Relaxed structures: Zn2SiO4

Biaxial strain was applied to Zn2SiO4 in the (001) plane. Positive strain is tensile. Indices refer to the conventional cell of the ordered crystal (I-42d). The atoms and the rest of the lattice relaxed, so that the only stress is the imposed one.

Zn2SiO4 (I-42d), -1% biaxial strain in the (001) plane, relaxed in PBE (VASP):
{"group": "I-42d", "cell": {"a": 7.051, "c": 6.605}, "sites": [["O", "16e", 0.0135, 0.6933, 0.8911], ["Si", "4b", 0, 0, 0.5], ["Zn", "8d", 0.1549, 0.25, 0.125]]}

Zn2SiO4 (I-42d), -2% biaxial strain in the (001) plane, relaxed in PBE (VASP):
{"group": "I-42d", "cell": {"a": 6.98, "c": 6.692}, "sites": [["O", "16e", 0.0106, 0.6952, 0.8894], ["Si", "4b", 0, 0, 0.5], ["Zn", "8d", 0.1534, 0.25, 0.125]]}

Zn2SiO4 (I-42d), -3% biaxial strain in the (001) plane, relaxed in PBE (VASP):
{"group": "I-42d", "cell": {"a": 6.909, "c": 6.779}, "sites": [["O", "16e", 0.0078, 0.6971, 0.8879], ["Si", "4b", 0, 0, 0.5], ["Zn", "8d", 0.1515, 0.25, 0.125]]}

Zn2SiO4 (I-42d), -3% biaxial strain in the (001) plane, other dimensions held, relaxed in PBE (VASP):
{"group": "I-42d", "cell": {"a": 6.909, "c": 6.518}, "sites": [["O", "16e", 0.006, 0.6987, 0.8876], ["Si", "4b", 0, 0, 0.5], ["Zn", "8d", 0.1587, 0.25, 0.125]]}
